Computed properties of In5Ga3Te3Se5 (Cm)

The starting structure is that of InSe (P-6m2), with 3/8 of the In replaced by Ga and 3/8 of the Se replaced by Te in one ordered arrangement.

PBE+D3(BJ): plane-wave DFT (VASP), gave the structure
SevenNet-l3i5+D3(BJ): machine-learned potential, relaxed for itself
r2SCAN+rVV10: meta-GGA DFT (VASP), at the PBE+D3(BJ) geometry

Computing times, on virtual CPUs of a shared server
Method | k-points | One run
PBE+D3(BJ) (VASP) | 6×4×6 | 3.1 min on 16 CPUs
r2SCAN+rVV10 (VASP) | 6×4×6 | 37 min on 12 CPUs
SevenNet-l3i5+D3(BJ) | n/a | 1.2 s on 1 CPU
One run is the wall time to compute the 16-atom cell from scratch, at fixed geometry with those k-points, plus any analysis of its bands, orbitals and charges, which differs between methods.

Spin-orbit coupling is left out of the properties listed below, though the crystal holds Te.

The crystal is monoclinic (Cm). Its primitive cell in POSCAR format:
In5Ga3Te3Se5
1.0
-4.0482 0 0
0 -1.3771 -6.9036
2.0241 -16.9641 -0.0008
Ga Se In Te
3 5 5 3
Direct
0.793 0.2095 0.5859
0.4607 0.8743 0.9214
0.5355 0.8044 0.0711
0.4206 0.2153 0.8412
0.1725 0.1682 0.3449
0.3254 0.0257 0.6508
0.9266 0.7538 0.8533
0.6705 0.6515 0.341
0.7133 0.2878 0.4265
0.0381 0.2875 0.0762
0.2064 0.7941 0.4128
0.2895 0.721 0.5791
0.9557 0.3677 0.9114
0.0756 0.608 0.1511
0.5824 0.0681 0.1648
0.8343 0.4964 0.6686

Band gap (eV): PBE+D3(BJ) gives 0.16, r2SCAN+rVV10 gives 0.50
Formation energy (eV/atom): PBE+D3(BJ) gives −0.391, SevenNet-l3i5+D3(BJ) gives −0.404
Volume per atom (Å³): PBE+D3(BJ) gives 29.63, SevenNet-l3i5+D3(BJ) gives 30.07
Bulk modulus (GPa): SevenNet-l3i5+D3(BJ) gives 25

The PBE+D3(BJ) gap is so narrow that the bands may be crossed or inverted.

At 0 K, SevenNet-l3i5+D3(BJ) finds no imaginary vibration in a supercell of 32 atoms.